Relaxed structures: Sc2YAl2N5

The amount of C in Sc2YAl2N5 was varied, by putting it in place of one N atom (next to 3 Al and 3 Sc) in cells of 40 and 10 atoms. In each cell the atoms and the lattice relaxed.

Sc2YAl2N5 (R-3m), relaxed in PBEsol (VASP):
{"group": "R-3m", "cell": {"a": 3.123, "c": 37.796}, "sites": [["Al", "6c", 0, 0, 0.4016], ["N", "3b", 0, 0, 0.5], ["N", "6c", 0, 0, 0.0979], ["N", "6c", 0, 0, 0.2946], ["Sc", "6c", 0, 0, 0.2011], ["Y", "3a", 0, 0, 0]]}

C substituting for N (next to 3 Al and 3 Sc) in Sc2YAl2N5 (R-3m), 5% C, relaxed in PBEsol (VASP):
{"group": "R3m", "cell": {"a": 6.27, "c": 37.763}, "sites": [["Al", "3a", 0, 0, 0.4017], ["Al", "3a", 0, 0, 0.5988], ["Al", "9b", 0.1667, 0.3335, 0.7348], ["Al", "9b", 0.1693, 0.3386, 0.9313], ["C", "3a", 0, 0, 0.9023], ["N", "3a", 0, 0, 0.098], ["N", "3a", 0, 0, 0.2944], ["N", "3a", 0, 0, 0.4997], ["N", "3a", 0, 0, 0.7056], ["N", "9b", 0.0002, 0.5001, 0.0979], ["N", "9b", 0.0006, 0.5003, 0.902], ["N", "9b", 0.0008, 0.5004, 0.7055], ["N", "9b", 0.0032, 0.5016, 0.2952], ["N", "9b", 0.1672, 0.3343, 0.833], ["Sc", "3a", 0, 0, 0.2009], ["Sc", "3a", 0, 0, 0.7991], ["Sc", "9b", 0.0003, 0.5002, 0.7989], ["Sc", "9b", 0.0012, 0.5006, 0.2013], ["Y", "3a", 0, 0, 0.9993], ["Y", "9b", 0.0003, 0.5002, 0.0001]]}

C substituting for N (next to 3 Al and 3 Sc) in Sc2YAl2N5 (R-3m), 20% C, spin-polarized, relaxed in PBEsol (VASP):
10
Lattice="1.568 2.7158 0 -1.568 2.7158 0 0 -1.8106 12.8312" pbc="T T T"
Y 0 0 0.041
N 0 3.621 1.522
Al 0 1.811 2.619
N 0 0 3.755
Sc 0 3.621 5.036
N 0 1.811 6.344
Sc 0 0 7.639
C 0 3.621 9.07
Al 0 1.811 10.28
N 0 0 11.434
